Relaxed structures: W2Mo2CrN5

The Cr and Mo atoms of W2Mo2CrN5 were arranged in different patterns on the sites that they share. All patterns used one cell of 20 atoms with 6 of these sites, and the atoms and the lattice relaxed.

W2Mo2CrN5 (P3m1), P3m1 order with 9% unlike pairs, relaxed in r2SCAN (VASP):
{"group": "P3m1", "cell": {"a": 2.841, "c": 14.039}, "sites": [["Cr", "1a", 0, 0, 0.5978], ["Mo", "1a", 0, 0, 0.2043], ["Mo", "1a", 0, 0, 0.4084], ["N", "1c", "2/3", "1/3", 0.0966], ["N", "1c", "2/3", "1/3", 0.3077], ["N", "1c", "2/3", "1/3", 0.5087], ["N", "1c", "2/3", "1/3", 0.6942], ["N", "1c", "2/3", "1/3", 0.8931], ["W", "1a", 0, 0, 0.7912], ["W", "1a", 0, 0, 0.998]]}

W2Mo2CrN5 (P3m1), P3m1 order with 9% unlike pairs, relaxed in PBEsol (GPAW):
{"group": "P3m1", "cell": {"a": 2.82, "c": 13.941}, "sites": [["Cr", "1a", 0, 0, 0.4019], ["Mo", "1a", 0, 0, 0.5922], ["Mo", "1a", 0, 0, 0.7959], ["N", "1b", "1/3", "2/3", 0.1065], ["N", "1b", "1/3", "2/3", 0.3066], ["N", "1b", "1/3", "2/3", 0.4918], ["N", "1b", "1/3", "2/3", 0.6928], ["N", "1b", "1/3", "2/3", 0.9022], ["W", "1a", 0, 0, 0.0016], ["W", "1a", 0, 0, 0.2085]]}

W2Mo2CrN5 (P-6m2), P3m1 order with 18% unlike pairs, relaxed in r2SCAN (VASP):
{"group": "P-6m2", "cell": {"a": 2.838, "c": 14.048}, "sites": [["Cr", "1a", 0, 0, 0], ["Mo", "2g", 0, 0, 0.1906], ["N", "1f", "2/3", "1/3", 0.5], ["N", "2i", "2/3", "1/3", 0.0917], ["N", "2i", "2/3", "1/3", 0.2962], ["W", "2g", 0, 0, 0.3964]]}

W2Mo2CrN5 (P-6m2), P3m1 order with 18% unlike pairs, relaxed in PBEsol (GPAW):
{"group": "P-6m2", "cell": {"a": 2.817, "c": 13.957}, "sites": [["Cr", "1a", 0, 0, 0], ["Mo", "2g", 0, 0, 0.1911], ["N", "1f", "2/3", "1/3", 0.5], ["N", "2i", "2/3", "1/3", 0.0915], ["N", "2i", "2/3", "1/3", 0.2957], ["W", "2g", 0, 0, 0.3964]]}

W2Mo2CrN5 (P3m1), P3m1 order with 14% unlike pairs, relaxed in r2SCAN (VASP):
{"group": "P3m1", "cell": {"a": 2.839, "c": 28.091}, "sites": [["Cr", "1a", 0, 0, 0.0997], ["Cr", "1a", 0, 0, 0.7014], ["Mo", "1a", 0, 0, 0.1944], ["Mo", "1a", 0, 0, 0.2964], ["Mo", "1a", 0, 0, 0.6061], ["Mo", "1a", 0, 0, 0.7967], ["N", "1c", "2/3", "1/3", 0.0516], ["N", "1c", "2/3", "1/3", 0.1444], ["N", "1c", "2/3", "1/3", 0.2448], ["N", "1c", "2/3", "1/3", 0.3501], ["N", "1c", "2/3", "1/3", 0.4516], ["N", "1c", "2/3", "1/3", 0.5531], ["N", "1c", "2/3", "1/3", 0.6555], ["N", "1c", "2/3", "1/3", 0.7472], ["N", "1c", "2/3", "1/3", 0.8496], ["N", "1c", "2/3", "1/3", 0.952], ["W", "1a", 0, 0, 0.0031], ["W", "1a", 0, 0, 0.3996], ["W", "1a", 0, 0, 0.5032], ["W", "1a", 0, 0, 0.8996]]}

W2Mo2CrN5 (P3m1), P3m1 order with 14% unlike pairs, relaxed in PBEsol (GPAW):
{"group": "P3m1", "cell": {"a": 2.819, "c": 27.901}, "sites": [["Cr", "1a", 0, 0, 0.0997], ["Cr", "1a", 0, 0, 0.7013], ["Mo", "1a", 0, 0, 0.1948], ["Mo", "1a", 0, 0, 0.2966], ["Mo", "1a", 0, 0, 0.6057], ["Mo", "1a", 0, 0, 0.7969], ["N", "1c", "2/3", "1/3", 0.0521], ["N", "1c", "2/3", "1/3", 0.1446], ["N", "1c", "2/3", "1/3", 0.2452], ["N", "1c", "2/3", "1/3", 0.3497], ["N", "1c", "2/3", "1/3", 0.4514], ["N", "1c", "2/3", "1/3", 0.5533], ["N", "1c", "2/3", "1/3", 0.6555], ["N", "1c", "2/3", "1/3", 0.747], ["N", "1c", "2/3", "1/3", 0.8492], ["N", "1c", "2/3", "1/3", 0.9519], ["W", "1a", 0, 0, 0.003], ["W", "1a", 0, 0, 0.3995], ["W", "1a", 0, 0, 0.5031], ["W", "1a", 0, 0, 0.8995]]}

W2Mo2CrN5 (P3m1), P3m1 order with 4% unlike pairs, relaxed in r2SCAN (VASP):
{"group": "P3m1", "cell": {"a": 2.835, "c": 28.167}, "sites": [["Cr", "1a", 0, 0, 0.2053], ["Cr", "1a", 0, 0, 0.2939], ["Mo", "1a", 0, 0, 0.1095], ["Mo", "1a", 0, 0, 0.597], ["Mo", "1a", 0, 0, 0.6988], ["Mo", "1a", 0, 0, 0.8005], ["N", "1c", "2/3", "1/3", 0.0569], ["N", "1c", "2/3", "1/3", 0.1591], ["N", "1c", "2/3", "1/3", 0.2502], ["N", "1c", "2/3", "1/3", 0.3423], ["N", "1c", "2/3", "1/3", 0.4417], ["N", "1c", "2/3", "1/3", 0.5434], ["N", "1c", "2/3", "1/3", 0.648], ["N", "1c", "2/3", "1/3", 0.7496], ["N", "1c", "2/3", "1/3", 0.8538], ["N", "1c", "2/3", "1/3", 0.9551], ["W", "1a", 0, 0, 0.0069], ["W", "1a", 0, 0, 0.3908], ["W", "1a", 0, 0, 0.4941], ["W", "1a", 0, 0, 0.9034]]}

W2Mo2CrN5 (P3m1), P3m1 order with 4% unlike pairs, relaxed in PBEsol (GPAW):
{"group": "P3m1", "cell": {"a": 2.816, "c": 27.948}, "sites": [["Cr", "1a", 0, 0, 0.2049], ["Cr", "1a", 0, 0, 0.2944], ["Mo", "1a", 0, 0, 0.109], ["Mo", "1a", 0, 0, 0.5972], ["Mo", "1a", 0, 0, 0.6988], ["Mo", "1a", 0, 0, 0.8003], ["N", "1c", "2/3", "1/3", 0.0568], ["N", "1c", "2/3", "1/3", 0.159], ["N", "1c", "2/3", "1/3", 0.2501], ["N", "1c", "2/3", "1/3", 0.342], ["N", "1c", "2/3", "1/3", 0.4421], ["N", "1c", "2/3", "1/3", 0.5442], ["N", "1c", "2/3", "1/3", 0.6481], ["N", "1c", "2/3", "1/3", 0.7496], ["N", "1c", "2/3", "1/3", 0.8532], ["N", "1c", "2/3", "1/3", 0.9548], ["W", "1a", 0, 0, 0.0065], ["W", "1a", 0, 0, 0.3912], ["W", "1a", 0, 0, 0.4945], ["W", "1a", 0, 0, 0.9031]]}
